YCoOsGe2 (I-4m2)

This crystal was modelled from YCoRuGe2 (I-4m2) by replacing Ru by Os.

VASP relaxed the cell in r2SCAN, with PBE PAW potentials (Co, Ge_d, Y_sv, Os), a 500 eV cutoff, Gaussian smearing of 0.1 eV. That geometry also served for the hybrid HSE06 (VASP) and RPA@r2SCAN (VASP). A copy was also relaxed with the machine-learned potential MACE-MPA-0.

Computing times, on virtual CPUs of a shared Intel Xeon server
Method | k-points | One run
r2SCAN (VASP) | 9×9×9 | not given
r2SCAN (GPAW) | 9×9×9 | 2.7 min on 8 CPUs
LAK (VASP) | 9×9×9 | not given
OFR2 (VASP) | 9×9×9 | not given
HSE06 (VASP) | 8×8×8 | not given
RPA@r2SCAN (VASP) | n/a | not given
MACE-MPA-0 | n/a | 1 s on 1 CPU
One run is the wall time to compute the 5-atom cell from scratch, at fixed geometry with those k-points, plus any analysis of its bands, orbitals and charges, which differs between methods. HSE06 (VASP) takes its exact exchange from every second k-point along each axis. The RPA's time for a cell covers about twenty starts of its program, on the primitive cell and several k-meshes, which count as one run.

The properties listed below are for a state with no moment on Co. The RPA's numerical error is about 5 meV per atom in a crystal with a clear gap and 15 in one without, or at times three times that, so it doesn't resolve smaller differences. Its formation energies count from magnetic elements whose own energies can be 0.1 to 0.2 eV per atom off. HSE06 tends to make a metal's bands too wide and its moments too large, so a GGA is often nearer to measurement. The density of states is a broadened average over interpolated bands, and can be 20% or more from the value at the Fermi level itself.

The crystal is tetragonal (I-4m2). Its primitive cell in extended XYZ format, in Å:
5
Lattice="0 -4.086 0 -4.086 0 0 2.043 -2.043 -5.0249" pbc="T T T"
Co 0 -2.043 -2.512
Ge -2.043 -2.043 -1.277
Ge 0 -4.086 -3.748
Y 0 0 0
Os -2.043 -4.086 -2.512

Property | Method and value
Formation energy (eV/atom) | r2SCAN gives −0.522, RPA@r2SCAN gives −0.500, MACE-MPA-0 gives −0.503
Volume per atom (Å³) | r2SCAN gives 16.78, MACE-MPA-0 gives 17.12
Bulk modulus (GPa) | MACE-MPA-0 gives 129
Density of states at E_F (states/eV per atom) | r2SCAN gives 0.41, HSE06 gives 0.31

It has no band gap in r2SCAN, and the states at the Fermi level are mainly Co d and Os d. It has none in HSE06 either.

At 0 K, MACE-MPA-0 finds no imaginary vibration in a supercell of 40 atoms.